Crystal record: ZnSiO3 (P-1)

This crystal was built from ZnTiO3 (P-1) by replacing Ti by Si.

Method
The DFT code relaxed the cell in r2SCAN, with the DFT code's soft PAW datasets, plane waves to 500 eV, Gaussian smearing of 0.02 eV. A copy was also relaxed with the hybrid HSE06 and PBEsol.

Computing times, on virtual CPUs of a shared AMD EPYC server
Method | k-points | One run
r2SCAN | 5×5×5 | 66 s on 1 CPU
PBEsol | 5×5×5 | 36 s on 1 CPU
HSE06 | 3×3×3 | 42 s on 1 CPU
HISS | 3×3×3 | 50 s on 1 CPU
One run is the wall time to compute the 10-atom cell from scratch, at fixed geometry with those k-points, plus any analysis of its bands, orbitals and charges, which differs between methods. Semilocal runs correct the energies, forces and stresses of HSE06 and HISS for a coarse k-mesh, and a single run's time leaves them out.

The cell's proportions changed by 47% as it relaxed. The HSE06 k-mesh is coarse, which can put its gap about 0.05 eV off.

Structure
The crystal is triclinic (P-1). Its primitive cell in POSCAR format:
ZnSiO3
1.0
-4.8281 0.7793 -0.4398
-2.3364 5.3352 -0.5192
-2.7156 2.1163 -5.5316
O Si Zn
6 2 2
Direct
0.112 0.7796 0.974
0.888 0.2204 0.026
0.2092 0.6564 0.3635
0.7908 0.3436 0.6365
0.3736 0.108 0.1473
0.6264 0.892 0.8527
0.2338 0.9285 0.0893
0.7662 0.0715 0.9107
0.1121 0.4112 0.2896
0.8879 0.5888 0.7104

Properties
Property | r2SCAN | HSE06 | PBEsol
Band gap (eV) | 3.77 | 5.07 | 3.16
Formation energy (eV/atom) | −2.307 | −2.236 | −2.174
Volume per atom (Å³) | 12.40 | 12.62 | 12.48
Mean static permittivity | 6.5 | n/a | 6.6
Bulk modulus (GPa) | n/a | 79 | 70
Harmonic-mean electron mass (m_e) | 0.436 | 0.443 | 0.423

In r2SCAN the valence edge is mainly O p; the conduction edge is mainly Zn s and O s. r2SCAN+D3(BJ) in a DFT program has no result, as its relaxation didn't settle in 14 steps. The force field rigid-ion Morse has no result, as it relaxes the crystal to another structure.

Stability
At 0 K, r2SCAN finds no imaginary vibration at the zone centre.